Relaxed structures: Cu10Sn3

In Cu10Sn3, one Cu atom in 20 (site 1 of 4) was replaced by Li or Mn. All runs used one cell of 26 atoms, in which the atoms and the lattice relaxed.

Cu10Sn3 (P63/m), relaxed in LDA (our DFT code):
{"group": "P6_3/m", "cell": {"a": 7.143, "c": 7.751}, "sites": [["Cu", "2b", 0, 0, 0], ["Cu", "2c", "1/3", "2/3", 0.25], ["Cu", "4f", "1/3", "2/3", 0.5768], ["Cu", "12i", 0.0287, 0.3582, 0.0834], ["Sn", "6h", 0.0238, 0.3155, 0.75]]}

Cu10Sn3 (P63/m), relaxed in HSE12s (our DFT code):
{"group": "P6_3/m", "cell": {"a": 7.403, "c": 7.906}, "sites": [["Cu", "2b", 0, 0, 0], ["Cu", "2c", "1/3", "2/3", 0.25], ["Cu", "4f", "1/3", "2/3", 0.5817], ["Cu", "12i", 0.025, 0.3548, 0.0848], ["Sn", "6h", 0.0188, 0.3175, 0.75]]}

Li substituting for Cu (site 1 of 4) in Cu10Sn3 (P63/m), 1 in 20, relaxed in r2SCAN (our DFT code):
{"group": "P-3", "cell": {"a": 7.312, "c": 7.832}, "sites": [["Cu", "1a", 0, 0, 0], ["Cu", "2d", "1/3", "2/3", 0.2474], ["Cu", "2d", "1/3", "2/3", 0.5754], ["Cu", "2d", "1/3", "2/3", 0.9223], ["Cu", "6g", 0.0269, 0.3562, 0.0844], ["Cu", "6g", 0.0282, 0.3607, 0.4141], ["Li", "1b", 0, 0, 0.5], ["Sn", "6g", 0.0226, 0.3201, 0.7496]]}

Li substituting for Cu (site 1 of 4) in Cu10Sn3 (P63/m), 1 in 20, relaxed in PBEsol (VASP):
{"group": "P-3", "cell": {"a": 7.277, "c": 7.811}, "sites": [["Cu", "1a", 0, 0, 0], ["Cu", "2d", "1/3", "2/3", 0.2476], ["Cu", "2d", "1/3", "2/3", 0.5759], ["Cu", "2d", "1/3", "2/3", 0.9218], ["Cu", "6g", 0.0276, 0.3574, 0.084], ["Cu", "6g", 0.0287, 0.3612, 0.4145], ["Li", "1b", 0, 0, 0.5], ["Sn", "6g", 0.0233, 0.3183, 0.7496]]}

Li substituting for Cu (site 1 of 4) in Cu10Sn3 (P63/m), 1 in 20, relaxed in LDA (our DFT code):
{"group": "P-3", "cell": {"a": 7.179, "c": 7.716}, "sites": [["Cu", "1a", 0, 0, 0], ["Cu", "2d", "1/3", "2/3", 0.2475], ["Cu", "2d", "1/3", "2/3", 0.5751], ["Cu", "2d", "1/3", "2/3", 0.9225], ["Cu", "6g", 0.0278, 0.3573, 0.0838], ["Cu", "6g", 0.0288, 0.3611, 0.4146], ["Li", "1b", 0, 0, 0.5], ["Sn", "6g", 0.0237, 0.3183, 0.7494]]}

Li substituting for Cu (site 1 of 4) in Cu10Sn3 (P63/m), 1 in 20, relaxed in r2SCAN+rVV10 (our DFT code):
{"group": "P-3", "cell": {"a": 7.276, "c": 7.801}, "sites": [["Cu", "1a", 0, 0, 0], ["Cu", "2d", "1/3", "2/3", 0.2477], ["Cu", "2d", "1/3", "2/3", 0.5758], ["Cu", "2d", "1/3", "2/3", 0.9222], ["Cu", "6g", 0.0269, 0.3565, 0.0844], ["Cu", "6g", 0.0281, 0.3604, 0.4144], ["Li", "1b", 0, 0, 0.5], ["Sn", "6g", 0.0227, 0.3194, 0.7496]]}

Li substituting for Cu (site 1 of 4) in Cu10Sn3 (P63/m), 1 in 20, relaxed in HSE06 (our DFT code):
{"group": "P-3", "cell": {"a": 7.401, "c": 7.876}, "sites": [["Cu", "1a", 0, 0, 0], ["Cu", "2d", "1/3", "2/3", 0.2484], ["Cu", "2d", "1/3", "2/3", 0.5794], ["Cu", "2d", "1/3", "2/3", 0.9194], ["Cu", "6g", 0.0249, 0.3548, 0.085], ["Cu", "6g", 0.026, 0.3574, 0.4144], ["Li", "1b", 0, 0, 0.5], ["Sn", "6g", 0.0198, 0.3193, 0.75]]}

Li substituting for Cu (site 1 of 4) in Cu10Sn3 (P63/m), 1 in 20, relaxed in HSE12s (our DFT code):
{"group": "P-3", "cell": {"a": 7.43, "c": 7.889}, "sites": [["Cu", "1a", 0, 0, 0], ["Cu", "2d", "1/3", "2/3", 0.2484], ["Cu", "2d", "1/3", "2/3", 0.5803], ["Cu", "2d", "1/3", "2/3", 0.9186], ["Cu", "6g", 0.024, 0.354, 0.0853], ["Cu", "6g", 0.0251, 0.3565, 0.4142], ["Li", "1b", 0, 0, 0.5], ["Sn", "6g", 0.0189, 0.3199, 0.75]]}

Mn substituting for Cu (site 1 of 4) in Cu10Sn3 (P63/m), 1 in 20, spin-polarized, relaxed in r2SCAN (our DFT code):
{"group": "P-3", "cell": {"a": 7.332, "c": 7.835}, "sites": [["Cu", "1a", 0, 0, 0], ["Cu", "2d", "1/3", "2/3", 0.244], ["Cu", "2d", "1/3", "2/3", 0.5736], ["Cu", "2d", "1/3", "2/3", 0.9195], ["Cu", "6g", 0.0271, 0.3551, 0.0824], ["Cu", "6g", 0.0276, 0.3625, 0.4116], ["Mn", "1b", 0, 0, 0.5], ["Sn", "6g", 0.0223, 0.321, 0.7486]]}

Mn substituting for Cu (site 1 of 4) in Cu10Sn3 (P63/m), 1 in 20, spin-polarized, relaxed in PBEsol (VASP):
{"group": "P-3", "cell": {"a": 7.279, "c": 7.819}, "sites": [["Cu", "1a", 0, 0, 0], ["Cu", "2d", "1/3", "2/3", 0.2424], ["Cu", "2d", "1/3", "2/3", 0.573], ["Cu", "2d", "1/3", "2/3", 0.9169], ["Cu", "6g", 0.0278, 0.3565, 0.0807], ["Cu", "6g", 0.0282, 0.3631, 0.4115], ["Mn", "1b", 0, 0, 0.5], ["Sn", "6g", 0.0228, 0.3166, 0.7472]]}

Mn substituting for Cu (site 1 of 4) in Cu10Sn3 (P63/m), 1 in 20, spin-polarized, relaxed in LDA (our DFT code):
{"group": "P-3", "cell": {"a": 7.176, "c": 7.727}, "sites": [["Cu", "1a", 0, 0, 0], ["Cu", "2d", "1/3", "2/3", 0.2411], ["Cu", "2d", "1/3", "2/3", 0.5719], ["Cu", "2d", "1/3", "2/3", 0.9165], ["Cu", "6g", 0.0279, 0.3563, 0.0797], ["Cu", "6g", 0.0284, 0.3638, 0.4109], ["Mn", "1b", 0, 0, 0.5], ["Sn", "6g", 0.0231, 0.3157, 0.7463]]}

Mn substituting for Cu (site 1 of 4) in Cu10Sn3 (P63/m), 1 in 20, spin-polarized, relaxed in r2SCAN+rVV10 (our DFT code):
{"group": "P-3", "cell": {"a": 7.296, "c": 7.803}, "sites": [["Cu", "1a", 0, 0, 0], ["Cu", "2d", "1/3", "2/3", 0.244], ["Cu", "2d", "1/3", "2/3", 0.5739], ["Cu", "2d", "1/3", "2/3", 0.9192], ["Cu", "6g", 0.027, 0.3553, 0.0824], ["Cu", "6g", 0.0276, 0.3624, 0.4118], ["Mn", "1b", 0, 0, 0.5], ["Sn", "6g", 0.0223, 0.3202, 0.7487]]}

Mn substituting for Cu (site 1 of 4) in Cu10Sn3 (P63/m), 1 in 20, spin-polarized, relaxed in HSE06 (our DFT code):
{"group": "P-3", "cell": {"a": 7.444, "c": 7.862}, "sites": [["Cu", "1a", 0, 0, 0], ["Cu", "2d", "1/3", "2/3", 0.2453], ["Cu", "2d", "1/3", "2/3", 0.5781], ["Cu", "2d", "1/3", "2/3", 0.917], ["Cu", "6g", 0.0249, 0.3534, 0.0841], ["Cu", "6g", 0.0258, 0.3611, 0.4118], ["Mn", "1b", 0, 0, 0.5], ["Sn", "6g", 0.0193, 0.3223, 0.7496]]}

Mn substituting for Cu (site 1 of 4) in Cu10Sn3 (P63/m), 1 in 20, spin-polarized, relaxed in HSE12s (our DFT code):
{"group": "P-3", "cell": {"a": 7.485, "c": 7.872}, "sites": [["Cu", "1a", 0, 0, 0], ["Cu", "2d", "1/3", "2/3", 0.2454], ["Cu", "2d", "1/3", "2/3", 0.5797], ["Cu", "2d", "1/3", "2/3", 0.9161], ["Cu", "6g", 0.0239, 0.3525, 0.0846], ["Cu", "6g", 0.0252, 0.3614, 0.4116], ["Mn", "1b", 0, 0, 0.5], ["Sn", "6g", 0.0181, 0.3229, 0.75]]}
